Relaxed structures: Mn3N

In Mn3N, every Mn atom was replaced by Co or Ni. Each began in the structure of Mn3N, and the atoms and the lattice relaxed within its symmetry.

Mn3N (P-6m2), relaxed in LDA (VASP):
{"group": "P-6m2", "cell": {"a": 2.54, "c": 6.277}, "sites": [["Mn", "1a", 0, 0, 0], ["Mn", "2h", "1/3", "2/3", 0.3026], ["N", "1b", 0, 0, 0.5]]}

Mn3N (P-6m2), relaxed in HSE06 (our DFT code):
{"group": "P-6m2", "cell": {"a": 2.556, "c": 6.255}, "sites": [["Mn", "1a", 0, 0, 0], ["Mn", "2h", "1/3", "2/3", 0.3035], ["N", "1b", 0, 0, 0.5]]}

Co3N (P-6m2), spin-polarized, relaxed in PBEsol (our DFT code):
{"group": "P-6m2", "cell": {"a": 2.57, "c": 6.408}, "sites": [["Co", "1a", 0, 0, 0], ["Co", "2h", "1/3", "2/3", 0.3128], ["N", "1b", 0, 0, 0.5]]}

Co3N (P-6m2), spin-polarized, relaxed in LDA (VASP):
{"group": "P-6m2", "cell": {"a": 2.549, "c": 6.324}, "sites": [["Co", "1a", 0, 0, 0], ["Co", "2h", "1/3", "2/3", 0.3119], ["N", "1b", 0, 0, 0.5]]}

Co3N (P-6m2), spin-polarized, relaxed in r2SCAN (our DFT code):
{"group": "P-6m2", "cell": {"a": 2.583, "c": 6.47}, "sites": [["Co", "1a", 0, 0, 0], ["Co", "2h", "1/3", "2/3", 0.3138], ["N", "1b", 0, 0, 0.5]]}

Ni3N (P-6m2), spin-polarized, relaxed in LDA (VASP):
{"group": "P-6m2", "cell": {"a": 2.578, "c": 6.34}, "sites": [["N", "1b", 0, 0, 0.5], ["Ni", "1a", 0, 0, 0], ["Ni", "2h", "1/3", "2/3", 0.3117]]}

Ni3N (P-6m2), spin-polarized, relaxed in r2SCAN (our DFT code):
{"group": "P-6m2", "cell": {"a": 2.61, "c": 6.467}, "sites": [["N", "1b", 0, 0, 0.5], ["Ni", "1a", 0, 0, 0], ["Ni", "2h", "1/3", "2/3", 0.314]]}

Ni3N (P-6m2), held on the lattice of Mn3N, spin-polarized, relaxed in PBEsol (our DFT code):
{"group": "P-6m2", "cell": {"a": 2.555, "c": 6.329}, "sites": [["N", "1b", 0, 0, 0.5], ["Ni", "1a", 0, 0, 0], ["Ni", "2h", "1/3", "2/3", 0.31]]}

Ni3N (P-6m2), held on the lattice of Mn3N, spin-polarized, relaxed in LDA (VASP):
{"group": "P-6m2", "cell": {"a": 2.54, "c": 6.277}, "sites": [["N", "1b", 0, 0, 0.5], ["Ni", "1a", 0, 0, 0], ["Ni", "2h", "1/3", "2/3", 0.3093]]}

Ni3N (P-6m2), held on the lattice of Mn3N, spin-polarized, relaxed in r2SCAN (our DFT code):
{"group": "P-6m2", "cell": {"a": 2.568, "c": 6.336}, "sites": [["N", "1b", 0, 0, 0.5], ["Ni", "1a", 0, 0, 0], ["Ni", "2h", "1/3", "2/3", 0.3107]]}
